Relaxed structures: Ni3Ge

In Ni3Ge, a fraction x of the Ge atoms was replaced by Zn. Every composition used one cell of 16 atoms with 4 of these sites, and the atoms and the lattice relaxed.

Ni3Ge (Pm-3m), relaxed in PBEsol (VASP):
{"group": "Pm-3m", "cell": {"a": 3.526}, "sites": [["Ge", "1a", 0, 0, 0], ["Ni", "3c", 0, 0.5, 0.5]]}

Ni6ZnGe (P4/mmm), spin-polarized, relaxed in PBEsol (VASP):
{"group": "P4/mmm", "cell": {"a": 4.979, "c": 3.532}, "sites": [["Ge", "1c", 0.5, 0.5, 0], ["Ni", "2f", 0, 0.5, 0], ["Ni", "4k", 0.2514, 0.2514, 0.5], ["Zn", "1a", 0, 0, 0]]}

Ni3Zn (Pm-3m), spin-polarized, relaxed in PBEsol (VASP):
{"group": "Pm-3m", "cell": {"a": 3.523}, "sites": [["Ni", "3c", 0, 0.5, 0.5], ["Zn", "1a", 0, 0, 0]]}
